Orthorhombic HfZr2VO8 from first principles

This crystal was derived from HfZr2TiO8 (C222; itself made from TiO2 by substitution) by replacing Ti by V.

PBEsol: plane-wave DFT (VASP), gave the structure
MACE-MPA-0: machine-learned potential, relaxed for itself

Computing times, on virtual CPUs of a shared server
Method | k-points | One run
PBEsol (VASP) | 7×7×6 | 2.7 min on 12 CPUs
MACE-MPA-0 | n/a | under 1 s on 1 CPU
One run is the wall time to compute the 12-atom cell from scratch, at fixed geometry with those k-points, plus any analysis of its bands, orbitals and charges, which differs between methods.

The density of states is a broadened average over interpolated bands, and can be 20% or more from the value at the Fermi level itself. The orbitals' densities at the program's own Fermi level add up to more than the PBEsol density of states. Two such values in three are over 10% too low, and some by half. PBEsol often misses the gap of magnetic compounds like this one. The spins were started parallel, and another order may lie lower.

The crystal is orthorhombic (C222). Its primitive cell in extended XYZ format, in Å:
12
Lattice="2.7703 -5.1524 0 2.7703 5.1524 0 0 0 5.5478" pbc="T T T"
O 2.77 -3.089 2.774
O 4.115 -0.401 4.217
O 2.77 3.089 2.774
O 1.426 0.401 4.217
O 2.77 1.977 0
O 1.426 -0.401 1.331
O 2.77 -1.977 0
O 4.115 0.401 1.331
V 2.77 0 0
Zr 1.385 2.576 4.193
Zr 1.385 -2.576 1.355
Hf 0 0 2.774

At 0 K, MACE-MPA-0 finds it unstable, with imaginary vibration at the zone centre (down to 63i cm⁻¹).

Formation energy (eV/atom): PBEsol gives −3.215
Spin moment per atom (μB): PBEsol gives 0.08
Volume per atom (Å³): PBEsol gives 13.20, MACE-MPA-0 gives 13.94
Density of states within 0.4 eV of E_F (states/eV per atom): PBEsol gives 0.28

It has no band gap in PBEsol, and the states at the Fermi level are mainly V d.